Relaxed structures: La2CuAl

In La2CuAl, every Al atom was replaced by Mg, Si, Ga or In. Each began in the structure of La2CuAl, and the atoms and the lattice relaxed within its symmetry.

La2CuMg (P4/mmm), relaxed in PBE (VASP):
{"group": "P4/mmm", "cell": {"a": 3.783, "c": 7.747}, "sites": [["Cu", "1c", 0.5, 0.5, 0], ["La", "2g", 0, 0, 0.219], ["Mg", "1d", 0.5, 0.5, 0.5]]}

La2CuIn (P4/mmm), held on the lattice of La2CuAl, relaxed in PBE (VASP):
{"group": "P4/mmm", "cell": {"a": 3.668, "c": 7.731}, "sites": [["Cu", "1c", 0.5, 0.5, 0], ["In", "1d", 0.5, 0.5, 0.5], ["La", "2g", 0, 0, 0.2227]]}
